Relaxed structures: BaSnS2

In BaSnS2, every Sn atom was replaced by Ge or Pb. Each began in the structure of BaSnS2, and the atoms and the lattice relaxed within its symmetry.

BaSnS2 (Pm), relaxed in PBEsol (our DFT code):
{"group": "Pm", "cell": {"a": 4.28, "b": 4.342, "c": 6.033, "beta": 105.58}, "sites": [["Ba", "1a", 0.9892, 0, 0.9966], ["S", "1a", 0.2619, 0, 0.5465], ["S", "1b", 0.5237, 0.5, 0.1009], ["Sn", "1b", 0.6233, 0.5, 0.5242]]}

BaSnS2 (Pm), relaxed in WC (GPAW):
{"group": "Pm", "cell": {"a": 4.29, "b": 4.346, "c": 6.046, "beta": 105.51}, "sites": [["Ba", "1a", 0.9885, 0, 0.9957], ["S", "1a", 0.2626, 0, 0.5463], ["S", "1b", 0.5242, 0.5, 0.1022], ["Sn", "1b", 0.6228, 0.5, 0.524]]}

BaSnS2 (Pm), relaxed in optB88-vdW (CP2K):
{"group": "Pm", "cell": {"a": 4.388, "b": 4.468, "c": 6.18, "beta": 104.58}, "sites": [["Ba", "1a", 0.9939, 0, 0.0009], ["S", "1a", 0.2583, 0, 0.545], ["S", "1b", 0.5237, 0.5, 0.1006], ["Sn", "1b", 0.6221, 0.5, 0.5217]]}

BaGeS2 (Pm), relaxed in PBEsol (our DFT code):
{"group": "Pm", "cell": {"a": 4.347, "b": 4.136, "c": 5.865, "beta": 106.74}, "sites": [["Ba", "1a", 0.9812, 0, 0.9841], ["Ge", "1b", 0.6027, 0.5, 0.5171], ["S", "1a", 0.2871, 0, 0.5487], ["S", "1b", 0.527, 0.5, 0.1183]]}

BaGeS2 (Pm), relaxed in WC (GPAW):
{"group": "Pm", "cell": {"a": 4.353, "b": 4.148, "c": 5.884, "beta": 106.6}, "sites": [["Ba", "1a", 0.981, 0, 0.9836], ["Ge", "1b", 0.6025, 0.5, 0.5174], ["S", "1a", 0.2869, 0, 0.5483], ["S", "1b", 0.5277, 0.5, 0.1189]]}

BaGeS2 (Pm), relaxed in optB88-vdW (CP2K):
{"group": "Pm", "cell": {"a": 4.403, "b": 4.299, "c": 5.995, "beta": 105.89}, "sites": [["Ba", "1a", 0.982, 0, 0.9884], ["Ge", "1b", 0.6054, 0.5, 0.5137], ["S", "1a", 0.2869, 0, 0.5491], ["S", "1b", 0.5238, 0.5, 0.117]]}

BaPbS2 (Pm), relaxed in PBEsol (our DFT code):
{"group": "Pm", "cell": {"a": 4.401, "b": 4.324, "c": 6.169, "beta": 90.99}, "sites": [["Ba", "1a", 0.0879, 0, 0.0379], ["Pb", "1b", 0.5728, 0.5, 0.5206], ["S", "1a", 0.1514, 0, 0.5363], ["S", "1b", 0.586, 0.5, 0.0734]]}

BaPbS2 (Pm), relaxed in WC (GPAW):
{"group": "Pm", "cell": {"a": 4.411, "b": 4.329, "c": 6.181, "beta": 91.24}, "sites": [["Ba", "1a", 0.0854, 0, 0.0369], ["Pb", "1b", 0.573, 0.5, 0.5204], ["S", "1a", 0.1554, 0, 0.5361], ["S", "1b", 0.5843, 0.5, 0.0749]]}

BaPbS2 (Pm), relaxed in optB88-vdW (CP2K):
{"group": "Pm", "cell": {"a": 4.503, "b": 4.431, "c": 6.315, "beta": 90.42}, "sites": [["Ba", "1a", 0.0902, 0, 0.0384], ["Pb", "1b", 0.5715, 0.5, 0.5213], ["S", "1a", 0.1476, 0, 0.5375], ["S", "1b", 0.5888, 0.5, 0.071]]}

BaPbS2 (Pm), held on the lattice of BaSnS2, relaxed in r2SCAN (our DFT code):
{"group": "Pm", "cell": {"a": 4.411, "b": 4.362, "c": 6.136, "beta": 105.02}, "sites": [["Ba", "1a", 0.0037, 0, 0.0101], ["Pb", "1b", 0.6285, 0.5, 0.5248], ["S", "1a", 0.2403, 0, 0.544], ["S", "1b", 0.5256, 0.5, 0.0893]]}

BaPbS2 (Pm), held on the lattice of BaSnS2, relaxed in PBEsol (our DFT code):
{"group": "Pm", "cell": {"a": 4.28, "b": 4.342, "c": 6.033, "beta": 105.58}, "sites": [["Ba", "1a", 0.9954, 0, 0.0099], ["Pb", "1b", 0.6437, 0.5, 0.5262], ["S", "1a", 0.2403, 0, 0.5489], ["S", "1b", 0.5187, 0.5, 0.0832]]}

BaPbS2 (Pm), held on the lattice of BaSnS2, relaxed in WC (GPAW):
{"group": "Pm", "cell": {"a": 4.29, "b": 4.346, "c": 6.047, "beta": 105.51}, "sites": [["Ba", "1a", 0.9944, 0, 0.0085], ["Pb", "1b", 0.6424, 0.5, 0.526], ["S", "1a", 0.2422, 0, 0.5489], ["S", "1b", 0.5191, 0.5, 0.0848]]}

BaPbS2 (Pm), held on the lattice of BaSnS2, relaxed in optB88-vdW (CP2K):
{"group": "Pm", "cell": {"a": 4.389, "b": 4.469, "c": 6.18, "beta": 104.6}, "sites": [["Ba", "1a", 0.0051, 0, 0.015], ["Pb", "1b", 0.6351, 0.5, 0.524], ["S", "1a", 0.2344, 0, 0.5466], ["S", "1b", 0.5234, 0.5, 0.0826]]}
